Relaxed structures: BaTiO3

In BaTiO3, every Ba atom was replaced by Ca, Sr or Pb. Each began in the structure of BaTiO3, and the atoms and the lattice relaxed within its symmetry.

PbTiO3 (Pm-3m), held on the lattice of BaTiO3, relaxed in PBE (Quantum ESPRESSO):
{"group": "Pm-3m", "cell": {"a": 4.027}, "sites": [["O", "3d", 0, 0, 0.5], ["Pb", "1b", 0.5, 0.5, 0.5], ["Ti", "1a", 0, 0, 0]]}
